Relaxed structures: La4Ti3O12

In La4Ti3O12, every Ti atom was replaced by Zr or Hf. Each began in the structure of La4Ti3O12, and the atoms and the lattice relaxed within its symmetry.

La4Hf3O12 (R-3), relaxed in PBEsol (VASP):
{"group": "R-3", "cell": {"a": 5.762, "c": 26.403}, "sites": [["Hf", "3a", 0, 0, 0], ["Hf", "6c", 0, 0, 0.4238], ["La", "6c", 0, 0, 0.1389], ["La", "6c", 0, 0, 0.2824], ["O", "18f", 0.0041, 0.4213, 0.2913], ["O", "18f", 0.0194, 0.5996, 0.8768]]}

La4Zr3O12 (R-3), held on the lattice of La4Ti3O12, relaxed in PBEsol (VASP):
{"group": "R-3", "cell": {"a": 5.532, "c": 25.938}, "sites": [["La", "6c", 0, 0, 0.1357], ["La", "6c", 0, 0, 0.2846], ["O", "18f", 0.0096, 0.581, 0.2907], ["O", "18f", 0.0332, 0.4325, 0.8749], ["Zr", "3a", 0, 0, 0], ["Zr", "6c", 0, 0, 0.4283]]}
